Computed properties of InGa4AlAs3N3 (P1)

InGa4AlAs3N3 was derived from InGa4AlN6 (P3; itself made from GaN by substitution) by replacing 50% of the N by As in an ordered pattern.

Method
The geometry is from r2SCAN (VASP, 520 eV cutoff). Single-point runs followed with the hybrid HSE06 (VASP). Values from PBEsol (VASP) and the machine-learned potential PET-MAD-S 1.6 follow a separate relaxation.

Computing times, on virtual CPUs of a shared AMD EPYC server
Method | k-points | One run
r2SCAN (VASP) | 5×5×5 | not given
PBEsol (VASP) | 5×5×5 | not given
MS2 (GPAW) | 5×5×5 | 12 min on 8 CPUs
SCAN+rVV10 (VASP) | 5×5×5 | not given
r2SCANh (VASP) | 3×3×3 | not given
HSE06 (VASP) | 3×3×3 | not given
PET-MAD-S 1.6 | n/a | under 1 s on 1 CPU
One run is the wall time to compute the 12-atom cell from scratch, at fixed geometry with those k-points, plus any analysis of its bands, orbitals and charges, which differs between methods.

Properties
Method | Band gap (eV) | Formation energy (eV/atom) | Volume per atom (Å³) | Bulk modulus (GPa)
r2SCAN | 0.22 | −0.394 | 16.84 | n/a
HSE06 | 0.58 | n/a | n/a | n/a
PBEsol | 0.00 | −0.301 | 16.73 | n/a
PET-MAD-S 1.6 | n/a | −0.366 | 16.79 | 105

Stability
At 0 K, PET-MAD-S 1.6 finds no imaginary vibration at the zone centre. Its r2SCAN energy of mixing from InGa4AlN6 and InGa4AlAs6 in the P3 structure is +208 meV/atom.

Structure
The crystal is triclinic (P1). Its primitive cell in fractional coordinates:
a, b, c = 6.27, 6.281, 5.85 Å; α, β, γ = 89.95°, 90.63°, 118.68°
As 0.9629 0.6679 0.874
As 0.3271 0.2901 0.8733
As 0.344 0.678 0.3943
N 0.98 0.0013 0.3688
N 0.7169 0.0423 0.8778
N 0.667 0.3159 0.3763
Al 0.9541 0.0074 0.0443
Ga 0.9382 0.662 0.4613
Ga 0.3282 0.2724 0.4606
Ga 0.7223 0.0551 0.5321
Ga 0.6759 0.2938 0.0366
In 0.3835 0.7138 0.9506

Al has 2 As at 2.38 and 2 N at 1.87 to 1.91 Å; In has 3 As at 2.55 to 2.61 and 1 N at 2.16 Å.